Relaxed structures: Zr3RuZn2

One point defect at a time was put into Zr3RuZn2: Zn-on-Ru antisite; B interstitial. The perfect cell has 36 atoms. Its lattice was held, and the atoms relaxed.

A neutral Zn-on-Ru antisite in Zr3RuZn2 (P-3m1), 36-atom cell, relaxed in r2SCAN:
{"group": "P-31m", "cell": {"a": 8.051, "c": 11.559}, "sites": [["Ru", "1a", 0, 0, 0], ["Ru", "2c", "1/3", "2/3", 0], ["Ru", "2d", "1/3", "2/3", 0.5], ["Zn", "1b", 0, 0, 0.5], ["Zn", "6k", 0, 0.3314, 0.6629], ["Zn", "6k", 0, 0.333, 0.1633], ["Zr", "2e", 0, 0, 0.2472], ["Zr", "4h", "1/3", "2/3", 0.249], ["Zr", "6k", 0, 0.3339, 0.917], ["Zr", "6k", 0, 0.3362, 0.416]]}

A neutral B interstitial in Zr3RuZn2 (P-3m1), 36-atom cell, relaxed in r2SCAN:
37
Lattice="6.9723 -4.0255 0 0 -8.051 0 0 0 -11.5593" pbc="T T T"
Zr 4.548 -8.086 -11.553
Zr 0 -8.027 -11.555
Zr 2.425 -4.061 -11.553
Zn 0 -2.785 -10.791
Zn 4.684 -10.729 -10.448
Zn 2.289 -6.703 -10.448
Zr 4.678 -5.417 -9.645
Zr 0 -5.291 -9.597
Zr 2.294 -1.392 -9.645
B 0 -1.176 -9.549
Ru 4.629 -8.038 -8.638
Ru 2.343 -4.013 -8.638
Ru 0 -7.614 -8.386
Zr 0 -2.645 -7.761
Zr 4.611 -10.669 -7.629
Zr 2.361 -6.643 -7.629
Zn 2.301 -9.328 -6.754
Zn 0 -5.346 -6.781
Zn 4.671 -5.302 -6.754
Zr 0 -7.983 -5.701
Zr 4.66 -8.001 -5.742
Zr 2.313 -3.976 -5.742
Zn 0 -2.63 -4.825
Zn 4.64 -10.676 -4.724
Zn 2.332 -6.651 -4.724
Zr 2.344 -9.338 -3.839
Zr 0 -5.347 -3.824
Zr 4.628 -5.312 -3.839
Ru 0 -8.033 -2.874
Ru 4.635 -8.027 -2.871
Ru 2.337 -4.002 -2.871
Zr 0 -2.682 -2.018
Zr 4.665 -10.72 -1.875
Zr 2.307 -6.694 -1.875
Zn 4.712 -5.414 -1.014
Zn 0 -5.288 -0.952
Zn 2.261 -1.389 -1.014
